Cs2RbKI4 (Cmmm)

This crystal was built from Rb3InI4 (Cmmm) by replacing In by K, then replacing 66.7% of the Rb by Cs in an ordered pattern.

r2SCAN: meta-GGA DFT (our DFT code), gave the structure
HSE06: hybrid DFT (VASP), relaxed for itself
PBEsol: plane-wave DFT (our DFT code), relaxed for itself

Computing times, on virtual CPUs of a shared AMD EPYC server
Method | k-points | One run
r2SCAN (our DFT code) | 3×3×5 | 74 s on 1 CPU
PBEsol (our DFT code) | 3×3×5 | 35 s on 1 CPU
r2SCAN+D4 (our DFT code) | 3×3×5 | 37 s on 1 CPU
HSE06 (VASP) | 2×2×3 | not given
One run is the wall time to compute the 8-atom cell from scratch, at fixed geometry with those k-points, plus any analysis of its bands, orbitals and charges, which differs between methods. Semilocal runs correct the energies, forces and stresses of HSE06 (VASP) for a coarse k-mesh, and a single run's time leaves them out.

Spin-orbit coupling is left out of the properties listed below, though the crystal holds I. The formation energy's elemental references include the I2 molecule. The HSE06 k-mesh is coarse, which can put its gap about 0.05 eV off.

data_Cs2RbKI4
_symmetry_space_group_name_H-M 'Cmmm'
_symmetry_Int_Tables_number 65
_cell_length_a 10.692
_cell_length_b 15.113
_cell_length_c 5.344
_cell_angle_alpha 90
_cell_angle_beta 90
_cell_angle_gamma 90
loop_
_atom_site_label
_atom_site_fract_x
_atom_site_fract_y
_atom_site_fract_z
Rb1 0 0 0
Cs1 0.25 0.25 0.5
K1 0 0.5 0
I1 0.257 0 0.5
I2 0 0.2544 0

Band gap (eV): r2SCAN gives 4.35, HSE06 gives 4.71, PBEsol gives 3.74
Formation energy (eV/atom): r2SCAN gives −1.848, HSE06 gives −1.707, PBEsol gives −1.656
Volume per atom (Å³): r2SCAN gives 53.97, HSE06 gives 54.75, PBEsol gives 51.32
Bulk modulus (GPa): HSE06 gives 9, PBEsol gives 11

In r2SCAN the gap is direct; the valence edge is mainly I p; the conduction edge is mainly Cs s, Rb s and K s. Local-orbital LDA in the program SIESTA disagrees on the volume per atom, giving 46.27 Å³.

At 0 K, r2SCAN finds a vibration that is very soft or unstable, though local-orbital LDA in the program SIESTA finds no imaginary vibration at the zone centre. Its r2SCAN energy of mixing from Rb3KI4 and Cs3KI4 in the Cmmm structure is +12 meV/atom.